Relaxed structures: TiNbAl6

One point defect at a time was put into TiNbAl6: Al vacancy (next to 8 Al, 1 Nb and 3 Ti); H interstitial. The perfect cell has 24 atoms. Its lattice was held, and the atoms relaxed.

A neutral Al vacancy (next to 8 Al, 1 Nb and 3 Ti) in TiNbAl6 (C2/m), 24-atom cell, relaxed in PBEsol (VASP):
23
Lattice="-4.6961 -5.7238 -0.0029 -4.6961 5.7238 -0.0029 3.1175 0 -6.9734" pbc="T T T"
Al -4.334 -1.922 -6.101
Al -4.334 1.922 -6.101
Al -2.326 0 -5.278
Al -2.399 -3.864 -5.247
Al -2.399 3.864 -5.247
Al -0.363 -1.809 -4.437
Al -0.363 1.809 -4.437
Al -5.093 0 -4.332
Nb -3.131 -1.898 -3.5
Nb -3.131 1.898 -3.5
Nb -7.811 0 -3.427
Al -5.868 -1.97 -2.631
Al -1.168 0 -2.616
Al -5.868 1.97 -2.631
Al -3.912 -3.803 -1.732
Al -3.893 0 -1.68
Al -3.912 3.803 -1.732
Al -6.623 0 -0.898
Al -1.992 -1.83 -0.816
Al -1.992 1.83 -0.816
Ti -4.73 -1.952 -0.003
Ti -9.364 0 -0.024
Ti -4.73 1.952 -0.003

A neutral H interstitial in TiNbAl6 (C2/m), 24-atom cell, relaxed in PBEsol (VASP):
25
Lattice="-4.6961 -5.7238 -0.0029 -4.6961 5.7238 -0.0029 3.1175 0 -6.9734" pbc="T T T"
Ti -1.569 -1.908 -6.965
Al -4.315 -1.908 -6.112
Al 0.375 0.028 -6.106
Al -4.321 1.88 -6.109
Al -2.351 -3.82 -5.258
Al -2.351 0.004 -5.258
Al -2.314 3.816 -5.231
Al -0.348 -1.908 -4.426
Al -5.097 -0.005 -4.375
Al -0.401 1.913 -4.372
Nb -3.141 -5.717 -3.486
Nb -3.126 -1.908 -3.487
Nb -3.141 1.901 -3.486
H -1.446 -1.908 -2.774
Al -5.865 -1.908 -2.6
Al -1.153 0.065 -2.595
Al -5.849 1.843 -2.598
Al -3.897 -3.809 -1.706
Al -3.897 -0.006 -1.706
Al -3.878 3.816 -1.707
Al -6.645 -0.01 -0.86
Al -1.949 1.918 -0.857
Al -1.953 -1.908 -0.792
Ti -0.004 -0.005 -0.004
Ti -4.7 1.913 -0.007
